Relaxed structures: CdTiO3

In CdTiO3, every Cd atom was replaced by Mg, Cu, Zn or Sr. Each began in the structure of CdTiO3, and the atoms and the lattice relaxed within its symmetry.

ZnTiO3 (Pnma), relaxed in r2SCAN (VASP):
{"group": "Pnma", "cell": {"a": 5.204, "b": 7.506, "c": 5.103}, "sites": [["O", "4c", 0.0649, 0.75, 0.1156], ["O", "8d", 0.1814, 0.5624, 0.6764], ["Ti", "4a", 0, 0, 0], ["Zn", "4c", 0.0351, 0.25, 0.5023]]}

ZnTiO3 (Pnma), relaxed in PBEsol (VASP):
{"group": "Pnma", "cell": {"a": 5.187, "b": 7.486, "c": 5.089}, "sites": [["O", "4c", 0.0643, 0.75, 0.1149], ["O", "8d", 0.1807, 0.5624, 0.6759], ["Ti", "4a", 0, 0, 0], ["Zn", "4c", 0.0379, 0.25, 0.5018]]}

SrTiO3 (Imma), relaxed in r2SCAN (VASP):
{"group": "Imma", "cell": {"a": 5.532, "b": 7.818, "c": 5.539}, "sites": [["O", "4e", 0, 0.25, 0.9778], ["O", "8g", 0.25, 0.0112, 0.25], ["Sr", "4e", 0, 0.25, 0.4997], ["Ti", "4a", 0, 0, 0]]}

ZnTiO3 (Pnma), held on the lattice of CdTiO3, relaxed in r2SCAN (VASP):
{"group": "Pnma", "cell": {"a": 5.438, "b": 7.641, "c": 5.322}, "sites": [["O", "4c", 0.004, 0.75, 0.1205], ["O", "8d", 0.1976, 0.5544, 0.6911], ["Ti", "4a", 0, 0, 0], ["Zn", "4c", 0.0825, 0.75, 0.4791]]}

ZnTiO3 (Pnma), held on the lattice of CdTiO3, relaxed in PBEsol (VASP):
{"group": "Pnma", "cell": {"a": 5.42, "b": 7.618, "c": 5.298}, "sites": [["O", "4c", 0.0051, 0.75, 0.1195], ["O", "8d", 0.1972, 0.554, 0.6911], ["Ti", "4a", 0, 0, 0], ["Zn", "4c", 0.0836, 0.75, 0.4782]]}
